Relaxed structures: Sr2CoReO6

One point defect at a time was put into Sr2CoReO6: O vacancy (6-fold site); Sr vacancy. The perfect cell has 30 atoms. Its lattice was held, and the atoms relaxed.

Sr2CoReO6 (I4/m), spin-polarized, relaxed in PBEsol (VASP):
{"group": "I4/m", "cell": {"a": 5.5, "c": 7.939}, "sites": [["Co", "2b", 0, 0, 0.5], ["O", "4e", 0, 0, 0.2425], ["O", "8h", 0.2034, 0.283, 0], ["Re", "2a", 0, 0, 0], ["Sr", "4d", 0, 0.5, 0.25]]}

A neutral O vacancy (6-fold site) in Sr2CoReO6 (I4/m), 30-atom cell, spin-polarized, relaxed in PBEsol (VASP) (doubtful):
29
Lattice="0 5.5001 0 5.5001 0 0 2.7501 -2.7501 -11.9092" pbc="T T T"
Co 5.5 0 -11.886
O 6.761 -1.572 -11.786
O 3.928 -1.261 -11.786
O 7.072 1.261 -11.786
O 4.239 1.572 -11.786
Sr 2.75 0 -9.907
O 5.5 0 -9.885
Sr 5.5 2.75 -9.907
O 4.297 -1.515 -8.008
O 7.015 -1.204 -8.008
Re 5.5 0 -7.976
O 3.985 1.204 -8.008
O 6.704 1.515 -8.008
Co 2.75 2.75 -7.955
Sr 2.75 0 -5.988
O 5.5 0 -6.041
Sr 5.5 2.75 -5.988
O 2.75 2.75 -5.892
Co 5.5 0 -4.019
O 1.633 1.183 -3.957
O 4.317 1.633 -3.957
Re 2.75 2.75 -3.972
O 1.183 3.867 -3.957
O 3.867 4.317 -3.957
Sr 2.75 0 -2.007
O 5.5 0 -1.973
O 2.75 2.75 -2.012
Sr 5.5 2.75 -2.007
Re 5.5 0 -0.052

A neutral Sr vacancy in Sr2CoReO6 (I4/m), 30-atom cell, spin-polarized, relaxed in PBEsol (VASP):
{"group": "I-4", "cell": {"a": 5.5, "c": 23.818}, "sites": [["Co", "2a", 0, 0, 0], ["Co", "4e", 0, 0, 0.3292], ["O", "4e", 0, 0, 0.0862], ["O", "4e", 0, 0, 0.2471], ["O", "4e", 0, 0, 0.4196], ["O", "8g", 0.2, 0.7162, 0.4992], ["O", "8g", 0.2322, 0.744, 0.8353], ["O", "8g", 0.241, 0.7534, 0.1644], ["Re", "2b", 0, 0, 0.5], ["Re", "4e", 0, 0, 0.1696], ["Sr", "2d", 0, 0.5, 0.75], ["Sr", "4f", 0, 0.5, 0.0898], ["Sr", "4f", 0, 0.5, 0.5859]]}
